Orthorhombic La2TiFeO6 from first principles

This crystal was built from Bi2RuFeO6 (Cm; itself made from BiFeO3 by substitution) by replacing Ru by Ti, then replacing Bi by La.

We optimised the atoms and lattice with plane-wave r2SCAN in VASP, keeping the symmetry. For comparison we relaxed it with PBE (VASP) and the machine-learned potential MACE-MPA-0.

Computing times, on virtual CPUs of a shared server
Method | k-points | One run
r2SCAN (VASP) | 5×5×3 | 7 min on 8 CPUs
PBE (VASP) | 5×5×3 | 6.5 min on 2 CPUs
MACE-MPA-0 | n/a | under 1 s on 1 CPU
One run is the wall time to compute the 10-atom cell from scratch, at fixed geometry with those k-points, plus any analysis of its bands, orbitals and charges, which differs between methods.

The cell's proportions changed by 35% as it relaxed. The spins were started parallel, and another order may lie lower.

Band gap (eV): r2SCAN gives 1.17, PBE gives 0.68
Formation energy (eV/atom): r2SCAN gives −3.026, PBE gives −2.766
Spin moment per atom (μB): r2SCAN gives 0.40, PBE gives 0.40
Volume per atom (Å³): r2SCAN gives 19.58, PBE gives 20.35, MACE-MPA-0 gives 20.81
Bulk modulus (GPa): MACE-MPA-0 gives 45
Harmonic-mean electron mass (m_e): r2SCAN gives 0.849
Harmonic-mean hole mass (m_e): r2SCAN gives 4.10

In r2SCAN the valence edge is mainly Fe d.

At 0 K, MACE-MPA-0 finds no imaginary vibration in a supercell of 80 atoms.

data_La2TiFeO6
_symmetry_space_group_name_H-M 'Amm2'
_symmetry_Int_Tables_number 38
_cell_length_a 7.256
_cell_length_b 6.226
_cell_length_c 8.669
_cell_angle_alpha 90
_cell_angle_beta 90
_cell_angle_gamma 90
loop_
_atom_site_label
_atom_site_fract_x
_atom_site_fract_y
_atom_site_fract_z
O1 0 0.252 0.3839
O2 0.2228 0 0.0983
O3 0.5 0.2265 0.4213
Fe1 0.5 0 0.0101
Ti1 0 0 0.994
La1 0.2576 0 0.3673

La has 5 O at 2.30 to 2.44 Å; Ti has 4 O at 1.82 to 1.85 Å; Fe has 4 O at 1.87 to 2.15 Å.